Crystal record: HfZr2NbSi4 (Pmm2)

HfZr2NbSi4 was derived from HfZr2TiSi4 (Pmm2; itself made from TiSi by substitution) by replacing Ti by Nb.

Structure relaxed by PBEsol in the program VASP. Relaxed separately: the machine-learned potential PET-OMat-S and LAK (VASP).

Computing times, on virtual CPUs of a shared server
Method | k-points | One run
PBEsol (VASP) | 10×5×8 | 3.1 min on 1 CPU
LAK (VASP) | 10×5×8 | 2.4 min on 4 CPUs
PET-OMat-S | n/a | under 1 s on 1 CPU
One run is the wall time to compute the 8-atom cell from scratch, at fixed geometry with those k-points, plus any analysis of its bands, orbitals and charges, which differs between methods.

A machine-learned potential finds that this structure, once disturbed, distorts and gains at least 336 meV per atom. The density of states is a broadened average over interpolated bands, and can be 20% or more from the value at the Fermi level itself.

The crystal is orthorhombic (Pmm2). Its primitive cell in fractional coordinates:
a, b, c = 3.781, 7.567, 4.738 Å; α, β, γ = 90°, 90°, 90°
Si 0 0.7556 0.5321
Si 0 0.2444 0.5321
Si 0.5 0.2492 0.0823
Si 0.5 0.7508 0.0823
Nb 0.5 0 0.5151
Zr 0 0.5 0.0746
Zr 0 0 0.0101
Hf 0.5 0.5 0.5775

At 0 K, PET-OMat-S finds it unstable, with imaginary vibration at the zone centre (down to 40i cm⁻¹).

Property | Method and value
Formation energy (eV/atom) | PBEsol gives −0.547, PET-OMat-S gives −0.477
Volume per atom (Å³) | PBEsol gives 16.95, PET-OMat-S gives 17.58, LAK gives 17.97
Density of states at E_F (states/eV per atom) | PBEsol gives 0.50, LAK gives 0.43

It has no band gap in PBEsol, and the states at the Fermi level are mainly Zr d and Nb d.